Relaxed structures: Sn4S5Se2Te

A uniaxial stress strained Sn4S5Se2Te along [11-20]. Positive strain is tensile. Indices refer to the conventional cell of the ordered crystal (P3m1). The atoms and the rest of the lattice relaxed, so that the only stress is the imposed one.

Sn4S5Se2Te (P3m1), relaxed in rev-vdW-DF2 (VASP):
{"group": "P3m1", "cell": {"a": 3.772, "c": 24.193}, "sites": [["S", "1a", 0, 0, 0.2502], ["S", "1a", 0, 0, 0.499], ["S", "1a", 0, 0, 0.7483], ["S", "1b", "1/3", "2/3", 0.1338], ["S", "1c", "2/3", "1/3", 0.8695], ["Se", "1b", "1/3", "2/3", 0.6268], ["Se", "1c", "2/3", "1/3", 0.3779], ["Sn", "1b", "1/3", "2/3", 0.3111], ["Sn", "1b", "1/3", "2/3", 0.8085], ["Sn", "1c", "2/3", "1/3", 0.0738], ["Sn", "1c", "2/3", "1/3", 0.5599], ["Te", "1a", 0, 0, 0.9913]]}

Sn4S5Se2Te (P3m1), -0.75% uniaxial strain along [11-20], relaxed in r2SCAN+D3(BJ) (VASP):
{"group": "Cm", "cell": {"a": 6.511, "b": 3.723, "c": 24.554, "beta": 90.02}, "sites": [["S", "2a", 0.0007, 0, 0.5009], ["S", "2a", 0.1671, 0.5, 0.1321], ["S", "2a", 0.3328, 0, 0.8668], ["S", "2a", 0.4988, 0.5, 0.2521], ["S", "2a", 0.4992, 0.5, 0.7496], ["Se", "2a", 0.1672, 0.5, 0.6246], ["Se", "2a", 0.3326, 0, 0.3759], ["Sn", "2a", 0.1655, 0.5, 0.311], ["Sn", "2a", 0.1661, 0.5, 0.8079], ["Sn", "2a", 0.334, 0, 0.0735], ["Sn", "2a", 0.3341, 0, 0.5598], ["Te", "2a", 0.0022, 0, 0.9958]]}

Sn4S5Se2Te (P3m1), -0.75% uniaxial strain along [11-20], relaxed in rev-vdW-DF2 (VASP):
{"group": "Cm", "cell": {"a": 6.55, "b": 3.744, "c": 24.254, "beta": 90.01}, "sites": [["S", "2a", 0.0015, 0, 0.4991], ["S", "2a", 0.1672, 0.5, 0.1338], ["S", "2a", 0.332, 0, 0.8694], ["S", "2a", 0.4983, 0.5, 0.7483], ["S", "2a", 0.4985, 0.5, 0.2503], ["Se", "2a", 0.1676, 0.5, 0.6267], ["Se", "2a", 0.3325, 0, 0.3779], ["Sn", "2a", 0.1653, 0.5, 0.3111], ["Sn", "2a", 0.1653, 0.5, 0.8084], ["Sn", "2a", 0.3342, 0, 0.0738], ["Sn", "2a", 0.3347, 0, 0.5599], ["Te", "2a", 0.0029, 0, 0.9913]]}

Sn4S5Se2Te (P3m1), -1.5% uniaxial strain along [11-20], relaxed in r2SCAN+D3(BJ) (VASP):
{"group": "Cm", "cell": {"a": 6.526, "b": 3.694, "c": 24.601, "beta": 90.05}, "sites": [["S", "2a", 0.0026, 0, 0.5009], ["S", "2a", 0.1683, 0.5, 0.1321], ["S", "2a", 0.3311, 0, 0.8667], ["S", "2a", 0.4965, 0.5, 0.2522], ["S", "2a", 0.4972, 0.5, 0.7495], ["Se", "2a", 0.1688, 0.5, 0.6247], ["Se", "2a", 0.3309, 0, 0.376], ["Sn", "2a", 0.1632, 0.5, 0.3111], ["Sn", "2a", 0.1643, 0.5, 0.8078], ["Sn", "2a", 0.3354, 0, 0.0736], ["Sn", "2a", 0.3361, 0, 0.5598], ["Te", "2a", 0.0055, 0, 0.9956]]}

Sn4S5Se2Te (P3m1), -1.5% uniaxial strain along [11-20], relaxed in rev-vdW-DF2 (VASP):
{"group": "Cm", "cell": {"a": 6.566, "b": 3.716, "c": 24.308, "beta": 90.01}, "sites": [["S", "2a", 0.0036, 0, 0.499], ["S", "2a", 0.1684, 0.5, 0.1339], ["S", "2a", 0.33, 0, 0.8693], ["S", "2a", 0.4959, 0.5, 0.7482], ["S", "2a", 0.4963, 0.5, 0.2503], ["Se", "2a", 0.1691, 0.5, 0.6267], ["Se", "2a", 0.3311, 0, 0.3779], ["Sn", "2a", 0.1632, 0.5, 0.3112], ["Sn", "2a", 0.1632, 0.5, 0.8084], ["Sn", "2a", 0.3359, 0, 0.0739], ["Sn", "2a", 0.3368, 0, 0.5598], ["Te", "2a", 0.0064, 0, 0.9912]]}

Sn4S5Se2Te (P3m1), -2.25% uniaxial strain along [11-20], relaxed in r2SCAN+D3(BJ) (VASP):
{"group": "Cm", "cell": {"a": 6.54, "b": 3.666, "c": 24.648, "beta": 90.07}, "sites": [["S", "2a", 0.0035, 0, 0.5009], ["S", "2a", 0.1689, 0.5, 0.1321], ["S", "2a", 0.3302, 0, 0.8667], ["S", "2a", 0.4949, 0.5, 0.2523], ["S", "2a", 0.496, 0.5, 0.7494], ["Se", "2a", 0.1695, 0.5, 0.6247], ["Se", "2a", 0.3301, 0, 0.3761], ["Sn", "2a", 0.1618, 0.5, 0.3112], ["Sn", "2a", 0.1633, 0.5, 0.8078], ["Sn", "2a", 0.3362, 0, 0.0736], ["Sn", "2a", 0.3371, 0, 0.5598], ["Te", "2a", 0.0084, 0, 0.9954]]}

Sn4S5Se2Te (P3m1), -2.25% uniaxial strain along [11-20], relaxed in rev-vdW-DF2 (VASP):
{"group": "Cm", "cell": {"a": 6.582, "b": 3.687, "c": 24.362, "beta": 90.03}, "sites": [["S", "2a", 0.0048, 0, 0.499], ["S", "2a", 0.1692, 0.5, 0.1339], ["S", "2a", 0.3288, 0, 0.8692], ["S", "2a", 0.4943, 0.5, 0.7481], ["S", "2a", 0.4947, 0.5, 0.2505], ["Se", "2a", 0.1697, 0.5, 0.6266], ["Se", "2a", 0.3303, 0, 0.3781], ["Sn", "2a", 0.1618, 0.5, 0.3113], ["Sn", "2a", 0.162, 0.5, 0.8082], ["Sn", "2a", 0.337, 0, 0.074], ["Sn", "2a", 0.3379, 0, 0.5598], ["Te", "2a", 0.0096, 0, 0.9912]]}

Sn4S5Se2Te (P3m1), -2.25% uniaxial strain along [11-20], other dimensions held, relaxed in r2SCAN+D3(BJ) (VASP):
{"group": "Cm", "cell": {"a": 6.496, "b": 3.666, "c": 24.504, "beta": 90.0}, "sites": [["S", "2a", 0.0031, 0, 0.4996], ["S", "2a", 0.168, 0.5, 0.8674], ["S", "2a", 0.3308, 0, 0.1327], ["S", "2a", 0.4962, 0.5, 0.7483], ["S", "2a", 0.4969, 0.5, 0.251], ["Se", "2a", 0.1686, 0.5, 0.3748], ["Se", "2a", 0.3308, 0, 0.6235], ["Sn", "2a", 0.163, 0.5, 0.6888], ["Sn", "2a", 0.164, 0.5, 0.1922], ["Sn", "2a", 0.3354, 0, 0.9263], ["Sn", "2a", 0.3363, 0, 0.4403], ["Te", "2a", 0.0068, 0, 0.0051]]}

Sn4S5Se2Te (P3m1), -2.25% uniaxial strain along [11-20], other dimensions held, relaxed in rev-vdW-DF2 (VASP):
{"group": "Cm", "cell": {"a": 6.534, "b": 3.687, "c": 24.193, "beta": 90.0}, "sites": [["S", "2a", 0.0043, 0, 0.5016], ["S", "2a", 0.1688, 0.5, 0.8653], ["S", "2a", 0.3295, 0, 0.1304], ["S", "2a", 0.4952, 0.5, 0.2527], ["S", "2a", 0.4956, 0.5, 0.75], ["Se", "2a", 0.1692, 0.5, 0.3728], ["Se", "2a", 0.3309, 0, 0.6212], ["Sn", "2a", 0.1627, 0.5, 0.192], ["Sn", "2a", 0.1628, 0.5, 0.6886], ["Sn", "2a", 0.3366, 0, 0.9258], ["Sn", "2a", 0.3372, 0, 0.4402], ["Te", "2a", 0.0073, 0, 0.0095]]}
